Relaxed structures: WMoSTe3

In WMoSTe3, one S atom in 4 was replaced by P, Br or I. All runs used one cell of 24 atoms, in which the atoms and the lattice relaxed.

P substituting for S in WMoSTe3 (P3m1), 1 in 4, relaxed in rev-vdW-DF2 (VASP):
{"group": "P3m1", "cell": {"a": 6.906, "c": 13.469}, "sites": [["Mo", "1b", "1/3", "2/3", 0.2282], ["Mo", "3d", 0.3334, 0.1667, 0.2287], ["P", "1a", 0, 0, 0.1238], ["S", "3d", 0.5005, 0.0009, 0.1233], ["Te", "1a", 0, 0, 0.3677], ["Te", "1b", "1/3", "2/3", 0.6225], ["Te", "1b", "1/3", "2/3", 0.8974], ["Te", "3d", 0.0019, 0.501, 0.3686], ["Te", "3d", 0.3321, 0.166, 0.8979], ["Te", "3d", 0.3335, 0.1668, 0.6219], ["W", "1a", 0, 0, 0.7595], ["W", "3d", 0.5004, 0.0007, 0.76]]}

Br substituting for S in WMoSTe3 (P3m1), 1 in 4, relaxed in rev-vdW-DF2 (VASP):
{"group": "P3m1", "cell": {"a": 6.928, "c": 13.713}, "sites": [["Br", "1a", 0, 0, 0.1155], ["Mo", "1b", "1/3", "2/3", 0.2364], ["Mo", "3d", 0.3512, 0.1756, 0.2345], ["S", "3d", 0.0012, 0.5006, 0.1303], ["Te", "1a", 0, 0, 0.3647], ["Te", "1b", "1/3", "2/3", 0.6203], ["Te", "1b", "1/3", "2/3", 0.8913], ["Te", "3d", 0.3329, 0.1665, 0.6208], ["Te", "3d", 0.3344, 0.1672, 0.8905], ["Te", "3d", 0.5001, 0.0002, 0.3736], ["W", "1a", 0, 0, 0.7559], ["W", "3d", 0.0007, 0.5004, 0.7555]]}

I substituting for S in WMoSTe3 (P3m1), 1 in 4, relaxed in rev-vdW-DF2 (VASP):
{"group": "P3m1", "cell": {"a": 6.948, "c": 13.891}, "sites": [["I", "1a", 0, 0, 0.1098], ["Mo", "1b", "1/3", "2/3", 0.2402], ["Mo", "3d", 0.3553, 0.1777, 0.2385], ["S", "3d", 0.0015, 0.5008, 0.1351], ["Te", "1a", 0, 0, 0.3647], ["Te", "1b", "1/3", "2/3", 0.6192], ["Te", "1b", "1/3", "2/3", 0.8872], ["Te", "3d", 0.001, 0.5005, 0.3763], ["Te", "3d", 0.3326, 0.1663, 0.6201], ["Te", "3d", 0.3356, 0.1678, 0.8856], ["W", "1a", 0, 0, 0.7536], ["W", "3d", 0.0017, 0.5008, 0.7527]]}
